Relaxed structures: Mn2Pd4InBi

In Mn2Pd4InBi, a fraction x of the In atoms was replaced by Mg. Every composition used one cell of 16 atoms with 2 of these sites, and the atoms and the lattice relaxed.

Mn2Pd4InBi (C2/m), spin-polarized, relaxed in PBEsol:
{"group": "C2/m", "cell": {"a": 7.825, "b": 4.516, "c": 7.896, "beta": 109.32}, "sites": [["Bi", "2d", 0, 0.5, 0.5], ["In", "2a", 0, 0, 0], ["Mn", "4i", 0.2474, 0.5, 0.2423], ["Pd", "4i", 0.1208, 0, 0.3622], ["Pd", "4i", 0.1275, 0.5, 0.8824]]}

Mn2Pd4InBi (C2/m), spin-polarized, relaxed in r2SCAN:
{"group": "C2/m", "cell": {"a": 7.903, "b": 4.566, "c": 8.003, "beta": 109.18}, "sites": [["Bi", "2d", 0, 0.5, 0.5], ["In", "2a", 0, 0, 0], ["Mn", "4i", 0.2474, 0.5, 0.2424], ["Pd", "4i", 0.1198, 0, 0.3594], ["Pd", "4i", 0.1281, 0.5, 0.884]]}

Mn4Pd8MgInBi2 (C2/m), spin-polarized, relaxed in r2SCAN:
{"group": "C2/m", "cell": {"a": 15.364, "b": 4.529, "c": 7.858, "beta": 99.76}, "sites": [["Bi", "4i", 0.25, 0, 0.7553], ["In", "2d", 0, 0.5, 0.5], ["Mg", "2a", 0, 0, 0], ["Mn", "4i", 0.1192, 0.5, 0.8733], ["Mn", "4i", 0.1205, 0, 0.3739], ["Pd", "4i", 0.0575, 0, 0.6901], ["Pd", "4i", 0.0577, 0.5, 0.1831], ["Pd", "4i", 0.1732, 0, 0.0599], ["Pd", "4i", 0.1811, 0.5, 0.5585]]}

Mn2Pd4MgBi (C2/m), spin-polarized, relaxed in PBEsol:
{"group": "C2/m", "cell": {"a": 7.708, "b": 4.454, "c": 7.907, "beta": 108.89}, "sites": [["Bi", "2d", 0, 0.5, 0.5], ["Mg", "2a", 0, 0, 0], ["Mn", "4i", 0.2457, 0.5, 0.237], ["Pd", "4i", 0.1171, 0, 0.3514], ["Pd", "4i", 0.1279, 0.5, 0.8838]]}

Mn2Pd4MgBi (C2/m), spin-polarized, relaxed in r2SCAN:
{"group": "C2/m", "cell": {"a": 7.782, "b": 4.494, "c": 8.042, "beta": 108.79}, "sites": [["Bi", "2d", 0, 0.5, 0.5], ["Mg", "2a", 0, 0, 0], ["Mn", "4i", 0.2452, 0.5, 0.2355], ["Pd", "4i", 0.1158, 0, 0.3477], ["Pd", "4i", 0.1282, 0.5, 0.8845]]}
